Magnetic moments of Pr8Mn5C12 (C2/m)

The starting structure is that of Dy8Rh5C12 (C2/m), with Dy replaced by Pr, and Rh replaced by Mn.

VASP relaxed the atoms and the lattice in PBE, with PBE PAW potentials (C, Mn_pv, Pr_3), a 520 eV cutoff, Gaussian smearing of 0.1 eV and 7×4×7 k-points along the computed cell's own vectors. The spins are collinear and spin–orbit coupling is left out, so no moment has an orbital part. An atom's moment is the part within a sphere round it, so the atoms' moments needn't add up to the cell's. In a test, such moments on V to Ni lay typically 0.2 to 0.4 μB from measured ordered moments. In a test, a search of spin orders like the one below ended with antiparallel spins for three in four known antiferromagnets, and with parallel ones for seven in eight ferromagnets.

Computing times, on virtual CPUs of a shared server
Method | k-points | Work | Runs | Total CPU time
PBE (VASP) | 7×4×7 | 1 cell of 25 atoms, relaxed | 7 | 20 h
A total includes any relaxation, mostly from another method's geometry, and further runs for band edges, spin states, other properties or references, whose cells and meshes can differ.

The 4f electrons of Pr are frozen in the core, as in Pr³⁺, so no computed moment includes theirs. By Hund's rules the free ion has 3.2 μB, from spin and orbit together, and a crystal's field can lower that. The PBE formation energy is against the pure elements, each relaxed by the same method, and has no fitted corrections. In a test on known compounds, such values lay typically 0.05 eV per atom from measured enthalpies, and over 0.18 in one case of ten. It doesn't show whether the crystal is stable against other compounds.

The crystal is monoclinic (C2/m). Its 25-atom cell in fractional coordinates:
a, b, c = 3.817, 7.703, 14.257 Å; α, β, γ = 90.54°, 97.69°, 90°
C 0.9752 0.2267 0.9503
C 0.0248 0.7733 0.0497
C 0.9494 0.3734 0.8989
C 0.0506 0.6266 0.1011
C 0.8336 0.617 0.6672
C 0.1664 0.383 0.3328
C 0.786 0.6276 0.572
C 0.214 0.3724 0.428
C 0.8429 0.0328 0.6859
C 0.1571 0.9672 0.3141
C 0.8021 0.1219 0.6041
C 0.1979 0.8781 0.3959
Mn 0 0 0
Mn 0.894 0.5145 0.7881
Mn 0.106 0.4855 0.2119
Mn 0.8842 0.8376 0.7684
Mn 0.1158 0.1624 0.2316
Pr 0.7069 0.136 0.4138
Pr 0.2931 0.864 0.5862
Pr 0.6992 0.6154 0.3983
Pr 0.3008 0.3846 0.6017
Pr 0.5882 0.8458 0.1764
Pr 0.4118 0.1542 0.8236
Pr 0.539 0.3204 0.078
Pr 0.461 0.6796 0.922

Spin moments in μB, without the 4f electrons of Pr, in the same order of atoms:
PBE: −0.04 −0.04 −0.06 −0.06 −0.07 −0.07 0.01 0.01 −0.07 −0.07 −0.03 −0.03 2.65 2.30 2.30 2.66 2.66 −0.05 −0.05 −0.04 −0.04 −0.11 −0.11 −0.14 −0.14

Net spin moment of the 25-atom cell, without the 4f electrons of Pr: PBE gives 10.99 μB
Formation energy: PBE gives −0.051 eV/atom
Volume: PBE gives 16.62 Å³ per atom

In PBE the state given has parallel spins, and no gap or one of under 0.1 eV. Its spins started with sizes of 4 μB on Mn. The crystal was first relaxed from a start with parallel spins, and two other patterns of signs were then tried at that geometry. The first state is the one given. The nearest other had antiparallel spins that don't cancel, with a net moment of 1.81 μB for this cell, and lay 8 meV per atom of Mn above it. So small a difference leaves the true order open. The relaxation kept the symmetry of the atoms and their starting spins. Any distortions of under 0.02 Å were then averaged out.